Tetragonal Ba6InAu from first principles

Ba6InAu was built from Ba6MgAg (I4/mmm) by replacing Ag by Au, then replacing Mg by In.

Structure relaxed by r2SCAN in our DFT code. Relaxed separately: the hybrid HSE06 (our DFT code), PBEsol (our DFT code) and the machine-learned potential PET-MAD-S 1.6.

Computing times, on virtual CPUs of a shared AMD EPYC server
Method | k-points | One run
r2SCAN (our DFT code) | 6×6×6 | 60 s on 1 CPU
r2SCAN (VASP) | 6×6×6 | not given
PBEsol (our DFT code) | 6×6×6 | 72 s on 1 CPU
r2SCAN+rVV10 (our DFT code) | 6×6×6 | 65 s on 1 CPU
r2SCAN-L (VASP) | 6×6×6 | not given
HSE06 (our DFT code) | 5×5×5 | 54 s on 8 CPUs
PET-MAD-S 1.6 | n/a | under 1 s on 1 CPU
One run is the wall time to compute the 8-atom cell from scratch, at fixed geometry with those k-points, plus any analysis of its bands, orbitals and charges, which differs between methods.

HSE06 tends to make a metal's bands too wide and its moments too large, so a GGA is often nearer to measurement. The density of states is a broadened average over interpolated bands, and can be 20% or more from the value at the Fermi level itself.

{"space_group": "I4/mmm (No. 139)", "abc_angstrom": [5.993, 5.993, 22.48], "angles": [90, 90, 90], "sites": [["In", "2a", 0, 0, 0], ["Au", "2b", 0, 0, 0.5], ["Ba", "4e", 0, 0, 0.2404], ["Ba", "8g", 0, 0.5, 0.0842]]}

At 0 K, PBEsol finds no imaginary vibration at the zone centre, though PET-MAD-S 1.6 finds a vibration that is very soft or unstable.

Property | Method and value
Formation energy (eV/atom) | r2SCAN gives −0.328, HSE06 gives −0.281, PBEsol gives −0.271, PET-MAD-S 1.6 gives −0.335
Volume per atom (Å³) | r2SCAN gives 50.46, HSE06 gives 51.37, PBEsol gives 45.93, PET-MAD-S 1.6 gives 49.43
Bulk modulus (GPa) | PET-MAD-S 1.6 gives 12
Density of states at E_F (states/eV per atom) | r2SCAN gives 0.96, HSE06 gives 0.92, PBEsol gives 1.08
Highest phonon at Γ (cm⁻¹) | PBEsol gives 109, PET-MAD-S 1.6 gives 102

It has no band gap in r2SCAN. It has none in HSE06 either.